Relaxed structures: Cd4SSeTe2

In Cd4SSeTe2 at 1.5 GPa, every Cd atom was replaced by Mg, Zn or Hg. Each began in the structure of Cd4SSeTe2, and the atoms and the lattice relaxed at 1.5 GPa within its symmetry.

Mg4SSeTe2 (Pm), at 1.5 GPa, relaxed in PBE (GPAW):
{"group": "Pm", "cell": {"a": 6.011, "b": 4.314, "c": 8.71, "beta": 90.01}, "sites": [["Mg", "1a", 0.0131, 0, 0.4758], ["Mg", "1a", 0.9704, 0, 0.0237], ["Mg", "1b", 0.4712, 0.5, 0.7351], ["Mg", "1b", 0.5382, 0.5, 0.2655], ["S", "1a", 0.7482, 0, 0.2603], ["Se", "1b", 0.2494, 0.5, 0.484], ["Te", "1a", 0.7554, 0, 0.7411], ["Te", "1b", 0.254, 0.5, 0.0144]]}

Zn4SSeTe2 (Pm), at 1.5 GPa, relaxed in PBE (GPAW):
{"group": "Pm", "cell": {"a": 5.786, "b": 4.125, "c": 8.268, "beta": 90.04}, "sites": [["S", "1a", 0.7495, 0, 0.2595], ["Se", "1b", 0.2503, 0.5, 0.4855], ["Te", "1a", 0.7525, 0, 0.7444], ["Te", "1b", 0.2516, 0.5, 0.0105], ["Zn", "1a", 0.0098, 0, 0.4802], ["Zn", "1a", 0.9759, 0, 0.0238], ["Zn", "1b", 0.4772, 0.5, 0.7356], ["Zn", "1b", 0.5332, 0.5, 0.2606]]}

Hg4SSeTe2 (Pm), at 1.5 GPa, relaxed in PBE (GPAW):
{"group": "Pm", "cell": {"a": 6.301, "b": 4.465, "c": 8.95, "beta": 90.09}, "sites": [["Hg", "1a", 0.0105, 0, 0.4896], ["Hg", "1a", 0.9768, 0, 0.0202], ["Hg", "1b", 0.4751, 0.5, 0.7369], ["Hg", "1b", 0.5344, 0.5, 0.254], ["S", "1a", 0.7511, 0, 0.2602], ["Se", "1b", 0.2514, 0.5, 0.4839], ["Te", "1a", 0.75, 0, 0.7463], ["Te", "1b", 0.2506, 0.5, 0.0089]]}
